Relaxed structures: Y2SbTe

In Y2SbTe, every Y atom was replaced by La or Lu. Each began in the structure of Y2SbTe, and the atoms and the lattice relaxed within its symmetry.

Y2SbTe (R3m), relaxed in PBEsol (our DFT code):
{"group": "R3m", "cell": {"a": 4.222, "c": 22.366}, "sites": [["Sb", "3a", 0, 0, 0.4124], ["Te", "3a", 0, 0, 0.2432], ["Y", "3a", 0, 0, 0.822], ["Y", "3a", 0, 0, 0.9996]]}

Y2SbTe (R3m), relaxed in vdW-DF-cx (VASP):
{"group": "R3m", "cell": {"a": 4.229, "c": 22.47}, "sites": [["Sb", "3a", 0, 0, 0.5875], ["Te", "3a", 0, 0, 0.7569], ["Y", "3a", 0, 0, 0.0004], ["Y", "3a", 0, 0, 0.178]]}

Y2SbTe (R3m), relaxed in rSCAN (VASP):
{"group": "R3m", "cell": {"a": 4.29, "c": 22.604}, "sites": [["Sb", "3a", 0, 0, 0.5874], ["Te", "3a", 0, 0, 0.7571], ["Y", "3a", 0, 0, 0.1785], ["Y", "3a", 0, 0, 0.9998]]}

Y2SbTe (R3m), relaxed in mBEEF (VASP):
{"group": "R3m", "cell": {"a": 4.291, "c": 22.523}, "sites": [["Sb", "3a", 0, 0, 0.4124], ["Te", "3a", 0, 0, 0.2432], ["Y", "3a", 0, 0, 0.0006], ["Y", "3a", 0, 0, 0.821]]}

Y2SbTe (R3m), relaxed in HSE06 (our DFT code):
{"group": "R3m", "cell": {"a": 4.281, "c": 22.504}, "sites": [["Sb", "3a", 0, 0, 0.4126], ["Te", "3a", 0, 0, 0.243], ["Y", "3a", 0, 0, 0.0005], ["Y", "3a", 0, 0, 0.8211]]}

Y2SbTe (R3m), relaxed in optB88-vdW (CP2K):
{"group": "R3m", "cell": {"a": 4.29, "c": 22.714}, "sites": [["Sb", "3a", 0, 0, 0.5873], ["Te", "3a", 0, 0, 0.7572], ["Y", "3a", 0, 0, 0.1783], ["Y", "3a", 0, 0, 0]]}

La2SbTe (R3m), relaxed in PBEsol (our DFT code):
{"group": "R3m", "cell": {"a": 4.428, "c": 23.703}, "sites": [["La", "3a", 0, 0, 0.0006], ["La", "3a", 0, 0, 0.1774], ["Sb", "3a", 0, 0, 0.5881], ["Te", "3a", 0, 0, 0.7567]]}

La2SbTe (R3m), relaxed in vdW-DF-cx (VASP):
{"group": "R3m", "cell": {"a": 4.434, "c": 23.816}, "sites": [["La", "3a", 0, 0, 0.0006], ["La", "3a", 0, 0, 0.1774], ["Sb", "3a", 0, 0, 0.588], ["Te", "3a", 0, 0, 0.7568]]}

La2SbTe (R3m), relaxed in rSCAN (VASP):
{"group": "R3m", "cell": {"a": 4.512, "c": 23.955}, "sites": [["La", "3a", 0, 0, 0.0001], ["La", "3a", 0, 0, 0.8219], ["Sb", "3a", 0, 0, 0.4121], ["Te", "3a", 0, 0, 0.2431]]}

La2SbTe (R3m), relaxed in HSE06 (our DFT code):
{"group": "R3m", "cell": {"a": 4.5, "c": 23.805}, "sites": [["La", "3a", 0, 0, 0.1783], ["La", "3a", 0, 0, 0.9997], ["Sb", "3a", 0, 0, 0.588], ["Te", "3a", 0, 0, 0.7567]]}

La2SbTe (R3m), relaxed in optB88-vdW (CP2K):
{"group": "R3m", "cell": {"a": 4.516, "c": 24.11}, "sites": [["La", "3a", 0, 0, 0.8222], ["La", "3a", 0, 0, 0.9998], ["Sb", "3a", 0, 0, 0.4122], ["Te", "3a", 0, 0, 0.243]]}

Lu2SbTe (R3m), relaxed in PBEsol (our DFT code):
{"group": "R3m", "cell": {"a": 4.137, "c": 21.905}, "sites": [["Lu", "3a", 0, 0, 0.0005], ["Lu", "3a", 0, 0, 0.1779], ["Sb", "3a", 0, 0, 0.5874], ["Te", "3a", 0, 0, 0.757]]}

Lu2SbTe (R3m), relaxed in vdW-DF-cx (VASP):
{"group": "R3m", "cell": {"a": 4.144, "c": 22.026}, "sites": [["Lu", "3a", 0, 0, 0.8221], ["Lu", "3a", 0, 0, 0.9996], ["Sb", "3a", 0, 0, 0.4126], ["Te", "3a", 0, 0, 0.243]]}

Lu2SbTe (R3m), relaxed in rSCAN (VASP):
{"group": "R3m", "cell": {"a": 4.203, "c": 22.144}, "sites": [["Lu", "3a", 0, 0, 0.1787], ["Lu", "3a", 0, 0, 0.9997], ["Sb", "3a", 0, 0, 0.5872], ["Te", "3a", 0, 0, 0.7572]]}

Lu2SbTe (R3m), relaxed in HSE06 (our DFT code):
{"group": "R3m", "cell": {"a": 4.206, "c": 22.168}, "sites": [["Lu", "3a", 0, 0, 0.1788], ["Lu", "3a", 0, 0, 0.9997], ["Sb", "3a", 0, 0, 0.5873], ["Te", "3a", 0, 0, 0.7571]]}

Lu2SbTe (R3m), relaxed in optB88-vdW (CP2K):
{"group": "R3m", "cell": {"a": 4.201, "c": 22.348}, "sites": [["Lu", "3a", 0, 0, 0.0001], ["Lu", "3a", 0, 0, 0.1783], ["Sb", "3a", 0, 0, 0.5872], ["Te", "3a", 0, 0, 0.7572]]}

Lu2SbTe (R3m), held on the lattice of Y2SbTe, relaxed in r2SCAN (our DFT code):
{"group": "R3m", "cell": {"a": 4.291, "c": 22.614}, "sites": [["Lu", "3a", 0, 0, 0.1792], ["Lu", "3a", 0, 0, 0.999], ["Sb", "3a", 0, 0, 0.5871], ["Te", "3a", 0, 0, 0.7574]]}

Lu2SbTe (R3m), held on the lattice of Y2SbTe, relaxed in PBEsol (our DFT code):
{"group": "R3m", "cell": {"a": 4.222, "c": 22.366}, "sites": [["Lu", "3a", 0, 0, 0.1785], ["Lu", "3a", 0, 0, 0.9999], ["Sb", "3a", 0, 0, 0.5874], ["Te", "3a", 0, 0, 0.7571]]}

Lu2SbTe (R3m), held on the lattice of Y2SbTe, relaxed in vdW-DF-cx (VASP):
{"group": "R3m", "cell": {"a": 4.229, "c": 22.468}, "sites": [["Lu", "3a", 0, 0, 0.0002], ["Lu", "3a", 0, 0, 0.8215], ["Sb", "3a", 0, 0, 0.4127], ["Te", "3a", 0, 0, 0.2428]]}

Lu2SbTe (R3m), held on the lattice of Y2SbTe, relaxed in rSCAN (VASP):
{"group": "R3m", "cell": {"a": 4.29, "c": 22.604}, "sites": [["Lu", "3a", 0, 0, 0.1791], ["Lu", "3a", 0, 0, 0.9991], ["Sb", "3a", 0, 0, 0.5871], ["Te", "3a", 0, 0, 0.7575]]}

Lu2SbTe (R3m), held on the lattice of Y2SbTe, relaxed in HSE06 (our DFT code):
{"group": "R3m", "cell": {"a": 4.28, "c": 22.505}, "sites": [["Lu", "3a", 0, 0, 0.0009], ["Lu", "3a", 0, 0, 0.8207], ["Sb", "3a", 0, 0, 0.4128], ["Te", "3a", 0, 0, 0.2428]]}

Lu2SbTe (R3m), held on the lattice of Y2SbTe, relaxed in optB88-vdW (CP2K):
{"group": "R3m", "cell": {"a": 4.29, "c": 22.713}, "sites": [["Lu", "3a", 0, 0, 0.1793], ["Lu", "3a", 0, 0, 0.9989], ["Sb", "3a", 0, 0, 0.5871], ["Te", "3a", 0, 0, 0.7575]]}
